Relaxed structures: CaMn2Pb2

Films of CaMn2Pb2 with (100) faces were cut to different thicknesses. Each has the bulk's composition, and bare surfaces. The in-plane lattice was held at the bulk's, and all atoms relaxed.

CaMn2Pb2 (I4/mmm), spin-polarized, not the ground state, relaxed in PBE (Quantum ESPRESSO):
{"group": "I4/mmm", "cell": {"a": 4.519, "c": 12.495}, "sites": [["Ca", "2a", 0, 0, 0], ["Mn", "4d", 0, 0.5, 0.25], ["Pb", "4e", 0, 0, 0.377]]}

The (100) surface of CaMn2Pb2 (I4/mmm), 4.5 Å film, spin-polarized, not the ground state, relaxed in PBE (Quantum ESPRESSO):
10
Lattice="12.4947 0 0 0 4.5187 0 0 0 15.2524" pbc="T T F"
Pb 1.752 2.259 5.935
Pb 10.743 2.259 5.935
Mn 3.225 0 6.805
Mn 9.27 0 6.805
Ca 6.247 2.259 7.49
Ca 0 0 7.762
Mn 3.022 2.259 8.447
Mn 9.472 2.259 8.447
Pb 4.496 0 9.318
Pb 7.999 0 9.318

The (100) surface of CaMn2Pb2 (I4/mmm), 6.8 Å film, spin-polarized, not the ground state, relaxed in PBE (Quantum ESPRESSO):
15
Lattice="12.4947 0 0 0 4.5187 0 0 0 17.5047" pbc="T T F"
Pb 1.551 2.259 6.282
Pb 10.944 2.259 6.282
Ca 6.247 2.259 6.9
Mn 2.576 0 7.295
Mn 9.919 0 7.295
Ca 0 0 8.752
Pb 4.779 0 8.752
Pb 7.715 0 8.752
Mn 3.005 2.259 8.752
Mn 9.49 2.259 8.752
Mn 2.576 0 10.21
Mn 9.919 0 10.21
Ca 6.247 2.259 10.604
Pb 1.551 2.259 11.223
Pb 10.944 2.259 11.223

The (100) surface of CaMn2Pb2 (I4/mmm), 9.0 Å film, spin-polarized, not the ground state, relaxed in PBE (Quantum ESPRESSO):
20
Lattice="12.4947 0 0 0 4.5187 0 0 0 19.7571" pbc="T T F"
Pb 1.62 2.259 6.001
Pb 10.875 2.259 6.001
Mn 3.132 0 6.695
Mn 9.362 0 6.695
Ca 6.247 2.259 7.188
Ca 0 0 8.398
Mn 3.1 2.259 8.36
Mn 9.394 2.259 8.36
Pb 4.629 0 9.076
Pb 7.865 0 9.076
Pb 1.618 2.259 10.681
Pb 10.876 2.259 10.681
Mn 3.147 0 11.397
Mn 9.348 0 11.397
Ca 6.247 2.259 11.359
Ca 0 0 12.569
Mn 3.115 2.259 13.062
Mn 9.38 2.259 13.062
Pb 4.627 0 13.756
Pb 7.867 0 13.756
